Relaxed structures: Pb2ZrTiO6

The crystal structure of Pb2ZrTiO6 was changed from Amm2 to R3m or P4mm. The composition was held, and the atoms and the lattice relaxed within each structure's symmetry.

Pb2ZrTiO6 (Amm2), relaxed in r2SCAN (VASP) (doubtful):
{"group": "Amm2", "cell": {"a": 7.974, "b": 5.803, "c": 5.969}, "sites": [["O", "4c", 0.2372, 0, 0.5573], ["O", "4d", 0, 0.2497, 0.8007], ["O", "4e", 0.5, 0.2355, 0.7933], ["Pb", "4c", 0.2402, 0, 0.9561], ["Ti", "2a", 0, 0, 0.4881], ["Zr", "2b", 0.5, 0, 0.5112]]}

Pb2ZrTiO6 (P4mm), relaxed in r2SCAN (VASP):
{"group": "P4mm", "cell": {"a": 5.658, "c": 4.301}, "sites": [["O", "1a", 0, 0, 0.1335], ["O", "1b", 0.5, 0.5, 0.0922], ["O", "4d", 0.2417, 0.2417, 0.6336], ["Pb", "2c", 0, 0.5, 0.992], ["Ti", "1a", 0, 0, 0.542], ["Zr", "1b", 0.5, 0.5, 0.553]]}
